Relaxed structures: La2CoNiO6

In La2CoNiO6, every O atom was replaced by S or Se. Each began in the structure of La2CoNiO6, and the atoms and the lattice relaxed within its symmetry.

La2CoNiO6 (R-3), spin-polarized, relaxed in AM05 (VASP) (doubtful):
{"group": "R-3", "cell": {"a": 5.426, "c": 12.918}, "sites": [["Co", "3b", 0, 0, 0.5], ["La", "6c", 0, 0, 0.2501], ["Ni", "3a", 0, 0, 0], ["O", "18f", 0.0044, 0.4458, 0.2496]]}

La2CoNiO6 (R-3), spin-polarized, relaxed in HSE06 (our DFT code):
{"group": "R-3", "cell": {"a": 5.481, "c": 13.072}, "sites": [["Co", "3b", 0, 0, 0.5], ["La", "6c", 0, 0, 0.2507], ["Ni", "3a", 0, 0, 0], ["O", "18f", 0.0157, 0.4486, 0.2483]]}

La2CoNiO6 (R-3), spin-polarized, relaxed in optB88-vdW (SIESTA) (doubtful):
{"group": "R-3", "cell": {"a": 5.51, "c": 13.089}, "sites": [["Co", "3b", 0, 0, 0.5], ["La", "6c", 0, 0, 0.2501], ["Ni", "3a", 0, 0, 0], ["O", "18f", 0.0052, 0.4454, 0.2496]]}

La2CoNiS6 (R-3), relaxed in r2SCAN (our DFT code):
{"group": "R-3", "cell": {"a": 6.716, "c": 14.394}, "sites": [["Co", "3b", 0, 0, 0.5], ["La", "6c", 0, 0, 0.2501], ["Ni", "3a", 0, 0, 0], ["S", "18f", 0.0021, 0.426, 0.2494]]}

La2CoNiS6 (R-3), relaxed in PBEsol (our DFT code):
{"group": "R-3", "cell": {"a": 6.679, "c": 13.849}, "sites": [["Co", "3b", 0, 0, 0.5], ["La", "6c", 0, 0, 0.2497], ["Ni", "3a", 0, 0, 0], ["S", "18f", 0.003, 0.4261, 0.2497]]}

La2CoNiS6 (R-3), relaxed in HSE06 (our DFT code):
{"group": "R-3", "cell": {"a": 6.687, "c": 14.393}, "sites": [["Co", "3b", 0, 0, 0.5], ["La", "6c", 0, 0, 0.2502], ["Ni", "3a", 0, 0, 0], ["S", "18f", 0.0015, 0.4254, 0.2494]]}

La2CoNiS6 (R-3), relaxed in optB88-vdW (SIESTA):
{"group": "R-3", "cell": {"a": 6.801, "c": 14.302}, "sites": [["Co", "3b", 0, 0, 0.5], ["La", "6c", 0, 0, 0.2498], ["Ni", "3a", 0, 0, 0], ["S", "18f", 0.0029, 0.4244, 0.2497]]}

La2CoNiSe6 (R-3), relaxed in r2SCAN (our DFT code):
{"group": "R-3", "cell": {"a": 7.153, "c": 14.598}, "sites": [["Co", "3b", 0, 0, 0.5], ["La", "6c", 0, 0, 0.2499], ["Ni", "3a", 0, 0, 0], ["Se", "18f", 0.0031, 0.4193, 0.2498]]}

La2CoNiSe6 (R-3), relaxed in PBEsol (our DFT code):
{"group": "R-3", "cell": {"a": 7.136, "c": 13.952}, "sites": [["Co", "3b", 0, 0, 0.5], ["La", "6c", 0, 0, 0.2494], ["Ni", "3a", 0, 0, 0], ["Se", "18f", 0.0038, 0.4185, 0.2501]]}

La2CoNiSe6 (R-3), relaxed in AM05 (VASP):
{"group": "R-3", "cell": {"a": 7.139, "c": 13.945}, "sites": [["Co", "3b", 0, 0, 0.5], ["La", "6c", 0, 0, 0.2496], ["Ni", "3a", 0, 0, 0], ["Se", "18f", 0.0039, 0.4185, 0.25]]}

La2CoNiSe6 (R-3), relaxed in r2SCAN+rVV10 (our DFT code):
{"group": "R-3", "cell": {"a": 7.13, "c": 14.482}, "sites": [["Co", "3b", 0, 0, 0.5], ["La", "6c", 0, 0, 0.2498], ["Ni", "3a", 0, 0, 0], ["Se", "18f", 0.0031, 0.4194, 0.2498]]}

La2CoNiSe6 (R-3), relaxed in HSE06 (our DFT code):
{"group": "R-3", "cell": {"a": 7.128, "c": 14.554}, "sites": [["Co", "3b", 0, 0, 0.5], ["La", "6c", 0, 0, 0.2497], ["Ni", "3a", 0, 0, 0], ["Se", "18f", 0.0035, 0.4193, 0.25]]}

La2CoNiSe6 (R-3), relaxed in optB88-vdW (SIESTA):
{"group": "R-3", "cell": {"a": 7.252, "c": 14.628}, "sites": [["Co", "3b", 0, 0, 0.5], ["La", "6c", 0, 0, 0.2498], ["Ni", "3a", 0, 0, 0], ["Se", "18f", 0.0031, 0.4166, 0.25]]}
